Relaxed structures: Ta3Nb2C5

One point defect at a time was put into Ta3Nb2C5: Nb vacancy; Ta vacancy (site 2 of 2). The perfect cell has 30 atoms. Its lattice was held, and the atoms relaxed.

Ta3Nb2C5 (C2/m), relaxed in r2SCAN (VASP):
{"group": "C2/m", "cell": {"a": 9.998, "b": 4.475, "c": 7.068, "beta": 134.94}, "sites": [["C", "2b", 0, 0.5, 0], ["C", "4i", 0.0979, 0, 0.3989], ["C", "4i", 0.2032, 0.5, 0.8045], ["Nb", "4i", 0.0998, 0.5, 0.4016], ["Ta", "2a", 0, 0, 0], ["Ta", "4i", 0.2016, 0, 0.8003]]}

Ta3Nb2C5 (C2/m), relaxed in PBEsol (VASP):
{"group": "C2/m", "cell": {"a": 9.936, "b": 4.447, "c": 7.025, "beta": 134.95}, "sites": [["C", "2b", 0, 0.5, 0], ["C", "4i", 0.0985, 0, 0.3991], ["C", "4i", 0.2023, 0.5, 0.8033], ["Nb", "4i", 0.1, 0.5, 0.4012], ["Ta", "2a", 0, 0, 0], ["Ta", "4i", 0.201, 0, 0.8]]}

A neutral Nb vacancy in Ta3Nb2C5 (C2/m), 30-atom cell, relaxed in r2SCAN (VASP):
29
Lattice="-4.9956 0 -4.9997 5.002 0 -5.006 4.9988 -6.7125 -0.0032" pbc="T T T"
Ta -0.066 0 -9.892
Ta 3.014 -4.512 -8.947
Nb 0.949 -2.196 -7.997
C 1.045 0 -8.043
C 3.993 -4.428 -7.002
C -1.006 -2.285 -6.999
Nb 4.006 -2.142 -7.009
Ta 1.886 0 -6.081
Ta 2.055 -4.512 -6.014
C 7 -4.475 -5.995
C 2.001 -2.237 -5.992
C -3.034 0 -5.954
Ta 4.998 -4.517 -5.061
Ta -0.001 -2.196 -5.058
C -0.003 -4.476 -5.01
C 4.995 -2.236 -5.013
C 0.032 0 -4.979
Ta -1.923 0 -4.11
C 3.017 -4.474 -4.014
C -1.982 -2.239 -4.011
C 2.975 0 -4.047
Ta 3.011 -2.201 -3.945
Nb 0.946 -4.516 -2.995
C 6.008 -4.474 -3.005
C 1.009 -2.239 -3.002
Nb 1.119 0 -2.919
Nb 4.003 -4.57 -2.006
C -1.012 0 -1.999
Ta 2.052 -2.2 -1.011

A neutral Nb vacancy in Ta3Nb2C5 (C2/m), 30-atom cell, relaxed in PBEsol (VASP):
29
Lattice="-4.9655 0 -4.969 4.9706 0 -4.9741 4.968 -6.6703 -0.0026" pbc="T T T"
Ta -0.057 0 -9.856
Ta 2.995 -4.478 -8.9
C 1.026 0 -7.985
Nb 0.952 -2.191 -7.949
C 3.97 -4.413 -6.959
C -0.998 -2.257 -6.956
Nb 3.979 -2.147 -6.965
Ta 2.034 -4.478 -5.974
C 6.958 -4.447 -5.96
C 1.99 -2.223 -5.957
Ta 1.897 0 -6.032
C -3.005 0 -5.927
Ta 4.967 -4.482 -5.02
C -0.002 -4.448 -4.978
Ta -0.001 -2.189 -5.018
C 4.966 -2.223 -4.98
C 0.026 0 -4.956
Ta -1.922 0 -4.061
C 2.994 -4.446 -3.985
C -1.974 -2.225 -3.982
C 2.961 0 -4.009
Ta 2.992 -2.192 -3.928
Nb 0.949 -4.48 -2.977
C 5.968 -4.447 -2.986
C 1 -2.224 -2.983
Nb 1.085 0 -2.914
Nb 3.977 -4.524 -1.993
C -1.003 0 -1.987
Ta 2.031 -2.192 -1.003

A neutral Ta vacancy (site 2 of 2) in Ta3Nb2C5 (C2/m), 30-atom cell, relaxed in r2SCAN (VASP):
{"group": "C2/m", "cell": {"a": 9.998, "b": 13.425, "c": 7.068, "beta": 134.94}, "sites": [["C", "2b", 0, 0.5, 0], ["C", "4g", 0, 0.1712, 0], ["C", "4i", 0.0987, 0, 0.4067], ["C", "4i", 0.1953, 0.5, 0.7956], ["C", "8j", 0.0982, 0.3333, 0.3984], ["C", "8j", 0.2038, 0.1666, 0.8048], ["Nb", "4i", 0.1212, 0.5, 0.4253], ["Nb", "8j", 0.0949, 0.1631, 0.389], ["Ta", "4g", 0, 0.3398, 0], ["Ta", "4i", 0.1955, 0, 0.8143], ["Ta", "8j", 0.2061, 0.3366, 0.8001]]}

A neutral Ta vacancy (site 2 of 2) in Ta3Nb2C5 (C2/m), 30-atom cell, relaxed in PBEsol (VASP):
{"group": "C2/m", "cell": {"a": 9.936, "b": 13.341, "c": 7.025, "beta": 134.95}, "sites": [["C", "2b", 0, 0.5, 0], ["C", "4g", 0, 0.17, 0], ["C", "4i", 0.0987, 0, 0.4047], ["C", "4i", 0.1968, 0.5, 0.7966], ["C", "8j", 0.0985, 0.3333, 0.3985], ["C", "8j", 0.203, 0.1667, 0.8035], ["Nb", "4i", 0.117, 0.5, 0.4201], ["Nb", "8j", 0.0956, 0.1639, 0.3907], ["Ta", "4g", 0, 0.3387, 0], ["Ta", "4i", 0.1971, 0, 0.8122], ["Ta", "8j", 0.2055, 0.336, 0.8003]]}
